Relaxed structures: SnSSe

In a sheet of SnSSe, a fraction x of the Sn atoms was replaced by Ge. Every composition used one cell of 12 atoms with 4 of these sites, and the atoms and the in-plane lattice relaxed.

A sheet of Sn3GeS4Se4, relaxed in PBE (VASP):
12
Lattice="7.4546 0 0 -3.7273 6.4558 0 0 0 16.0389" pbc="T T F"
S 0.094 0.055 6.518
S 3.633 0.055 6.518
S 1.864 3.119 6.518
S -1.864 3.228 6.461
Sn 5.591 1.079 7.932
Sn -0.002 4.303 7.932
Sn 3.73 4.303 7.932
Ge 1.864 1.076 7.968
Se 0.069 2.112 9.529
Se 3.658 2.112 9.529
Se -1.864 5.46 9.529
Se 1.864 5.38 9.556

A sheet of SnGeS2Se2, relaxed in PBE (VASP):
12
Lattice="7.3381 0.0036 0 -3.6659 6.3495 0 0 0 15.9924" pbc="T T F"
S 0.101 0.058 6.477
S 1.751 3.128 6.526
S -1.732 3.233 6.477
S -0.082 6.302 6.526
Ge 1.831 1.057 7.94
Sn 5.504 1.061 7.896
Ge -0.002 4.232 7.94
Sn 3.671 4.236 7.896
Se 3.599 2.078 9.502
Se 0.059 2.151 9.481
Se -1.774 5.326 9.481
Se 1.766 5.253 9.502

A sheet of SnGe3S4Se4, relaxed in PBE (VASP):
12
Lattice="7.2109 0 0 -3.6055 6.2448 0 0 0 15.9459" pbc="T T F"
S 3.605 0 6.532
S 0 0.105 6.487
S -1.712 3.07 6.487
S 1.712 3.07 6.487
Ge 1.802 1.041 7.91
Ge 5.409 1.041 7.91
Ge 0 4.162 7.91
Sn 3.605 4.163 7.854
Se 0 2.082 9.439
Se 3.605 2.014 9.452
Se -1.744 5.238 9.452
Se 1.744 5.238 9.452
